Computed properties of MgHgZn6S4Te4 (Pm)

MgHgZn6S4Te4 was modelled from CdZn3S2Te2 (R3m; itself made from ZnTe by substitution) by replacing Cd by Mg, then replacing 50% of the Mg by Hg in an ordered pattern.

We optimised the atoms and lattice with plane-wave PBEsol in VASP, keeping the symmetry. We then ran the hybrid HSE06 (VASP) on the result. For comparison we relaxed it with the machine-learned potential SevenNet-l3i5.

Computing times, on virtual CPUs of a shared Intel Xeon server
Method | k-points | One run
PBEsol (VASP) | 6×4×2 | 2 min on 6 CPUs
r2SCAN (VASP) | 6×4×2 | 2.8 min on 12 CPUs
r2SCAN0 (VASP) | 4×2×1 | 3.4 min on 16 CPUs
HSE06 (VASP) | 4×2×1 | 3.2 min on 16 CPUs
SevenNet-l3i5 | n/a | under 1 s on 1 CPU
One run is the wall time to compute the 16-atom cell from scratch, at fixed geometry with those k-points, plus any analysis of its bands, orbitals and charges, which differs between methods.

Spin-orbit coupling is left out of the properties listed below, though the crystal holds Hg and Te. The formation energy's elemental references include the S8 molecule.

Method | Band gap (eV) | Formation energy (eV/atom) | Volume per atom (Å³)
PBEsol | 0.00 | −0.515 | 24.61
HSE06 | 0.69 | n/a | n/a
SevenNet-l3i5 | n/a | −0.547 | 26.12

It has no band gap in PBEsol.

At 0 K, SevenNet-l3i5 finds a vibration that is very soft or unstable.

Monoclinic, Pm (No. 6), with a = 7.057 Å, b = 4.086 Å, c = 13.858 Å, β = 99.8°
S 1a (0.818, 0, 0.4546), 1b (0.318, 1/2, 0.4546), 1b (0.057, 1/2, 0.6716), 1a (0.557, 0, 0.6716)
Zn 1a (0.135, 0, 0.4076), 1b (0.637, 1/2, 0.4090), 1a (0.875, 0, 0.6249), 1b (0.375, 1/2, 0.6247), 1b (0.114, 1/2, 0.8403), 1a (0.613, 0, 0.8405)
Hg 1b (0.867, 1/2, 0.1171)
Mg 1a (0.378, 0, 0.1183)
Te 1a (0.081, 0, 0.2159), 1b (0.563, 1/2, 0.2172), 1a (0.305, 0, 0.9167), 1b (0.805, 1/2, 0.9155)